Relaxed structures: Rh3Cu

The amount of Ag in Rh3Cu was varied, by putting it in place of one Cu atom in cells of 40 and 16 atoms. In each cell the atoms and the lattice relaxed.

Rh3Cu (I4/mmm), relaxed in HSE06:
{"group": "I4/mmm", "cell": {"a": 3.75, "c": 15.016}, "sites": [["Cu", "4e", 0, 0, 0.3757], ["Rh", "4c", 0, 0.5, 0], ["Rh", "4d", 0, 0.5, 0.25], ["Rh", "4e", 0, 0, 0.1258]]}

Ag substituting for Cu in Rh3Cu (I4/mmm), 10% Ag, relaxed in r2SCAN:
{"group": "I4", "cell": {"a": 8.409, "c": 15.172}, "sites": [["Ag", "2a", 0, 0, 0.1754], ["Cu", "2a", 0, 0, 0.4233], ["Cu", "8c", 0.0993, 0.2996, 0.9246], ["Cu", "8c", 0.1024, 0.2992, 0.6759], ["Rh", "2a", 0, 0, 0.6738], ["Rh", "2a", 0, 0, 0.927], ["Rh", "4b", 0, 0.5, 0.0496], ["Rh", "4b", 0, 0.5, 0.3002], ["Rh", "8c", 0.0986, 0.8004, 0.8002], ["Rh", "8c", 0.0987, 0.8005, 0.5496], ["Rh", "8c", 0.0995, 0.2995, 0.4256], ["Rh", "8c", 0.1017, 0.3069, 0.1738], ["Rh", "8c", 0.102, 0.7966, 0.0483], ["Rh", "8c", 0.1028, 0.7966, 0.3022]]}

Ag substituting for Cu in Rh3Cu (I4/mmm), 10% Ag, relaxed in PBEsol:
{"group": "I4", "cell": {"a": 8.366, "c": 15.09}, "sites": [["Ag", "2a", 0, 0, 0.1755], ["Cu", "2a", 0, 0, 0.4234], ["Cu", "8c", 0.0994, 0.2996, 0.9245], ["Cu", "8c", 0.102, 0.2992, 0.6759], ["Rh", "2a", 0, 0, 0.6738], ["Rh", "2a", 0, 0, 0.9269], ["Rh", "4b", 0, 0.5, 0.0496], ["Rh", "4b", 0, 0.5, 0.3003], ["Rh", "8c", 0.0987, 0.8004, 0.8002], ["Rh", "8c", 0.0987, 0.8004, 0.5496], ["Rh", "8c", 0.0995, 0.2995, 0.4257], ["Rh", "8c", 0.1015, 0.3063, 0.1738], ["Rh", "8c", 0.102, 0.7969, 0.0484], ["Rh", "8c", 0.1026, 0.7968, 0.302]]}

Ag substituting for Cu in Rh3Cu (I4/mmm), 10% Ag, relaxed in HSE06:
{"group": "I4", "cell": {"a": 8.404, "c": 15.091}, "sites": [["Ag", "2a", 0, 0, 0.1749], ["Cu", "2a", 0, 0, 0.4236], ["Cu", "8c", 0.0993, 0.2997, 0.9247], ["Cu", "8c", 0.1023, 0.299, 0.6757], ["Rh", "2a", 0, 0, 0.6743], ["Rh", "2a", 0, 0, 0.9269], ["Rh", "4b", 0, 0.5, 0.0498], ["Rh", "4b", 0, 0.5, 0.3001], ["Rh", "8c", 0.0986, 0.8003, 0.8002], ["Rh", "8c", 0.0987, 0.8006, 0.5496], ["Rh", "8c", 0.0995, 0.2995, 0.4255], ["Rh", "8c", 0.1015, 0.3068, 0.174], ["Rh", "8c", 0.1022, 0.7962, 0.0482], ["Rh", "8c", 0.1028, 0.7971, 0.3021]]}

Ag substituting for Cu in Rh3Cu (I4/mmm), 25% Ag, relaxed in r2SCAN:
16
Lattice="-3.7877 3.7877 0 -3.7889 -3.7889 0 1.8944 1.8944 7.5806" pbc="T T T"
Rh -3.825 -1.901 0.037
Rh -5.688 -0.037 0.037
Rh -1.888 0.036 0.037
Rh -3.752 1.899 0.037
Cu -1.894 -1.894 1.864
Rh -3.788 -0.001 1.887
Rh 0 0 1.925
Cu -1.894 1.894 1.905
Rh -3.785 -1.867 3.757
Rh -5.654 0.002 3.757
Rh -1.922 -0.004 3.757
Rh -3.791 1.866 3.757
Rh -1.894 -1.894 5.66
Cu -3.788 -0.001 5.703
Ag 0 0 5.698
Rh -1.894 1.894 5.666

Ag substituting for Cu in Rh3Cu (I4/mmm), 25% Ag, relaxed in PBEsol:
16
Lattice="-3.7644 3.7644 0 -3.7654 -3.7654 0 1.8827 1.8827 7.549" pbc="T T T"
Rh -3.798 -1.888 0.034
Rh -5.652 -0.033 0.034
Rh -1.877 0.032 0.034
Rh -3.732 1.887 0.034
Cu -1.883 -1.883 1.859
Rh -3.765 -0.001 1.882
Rh 0 0 1.914
Cu -1.882 1.882 1.894
Rh -3.763 -1.857 3.743
Rh -5.622 0.002 3.743
Rh -1.908 -0.003 3.743
Rh -3.767 1.856 3.743
Rh -1.883 -1.883 5.638
Rh -1.882 1.882 5.643
Cu -3.765 -0.001 5.679
Ag 0 0 5.673

Ag substituting for Cu in Rh3Cu (I4/mmm), 25% Ag, relaxed in HSE06:
16
Lattice="-3.7884 3.7884 0 -3.7915 -3.7915 0 1.8958 1.8958 7.524" pbc="T T T"
Rh -3.826 -1.902 0.035
Rh -5.691 -0.038 0.035
Rh -1.889 0.035 0.035
Rh -3.754 1.899 0.035
Cu -1.896 -1.896 1.853
Rh -3.79 -0.002 1.869
Rh 0 0 1.912
Cu -1.894 1.894 1.894
Rh -3.786 -1.867 3.73
Rh -5.655 0.002 3.73
Rh -1.924 -0.006 3.73
Rh -3.794 1.864 3.73
Rh -1.896 -1.896 5.622
Rh -1.894 1.894 5.627
Cu -3.79 -0.002 5.655
Ag 0 0 5.652
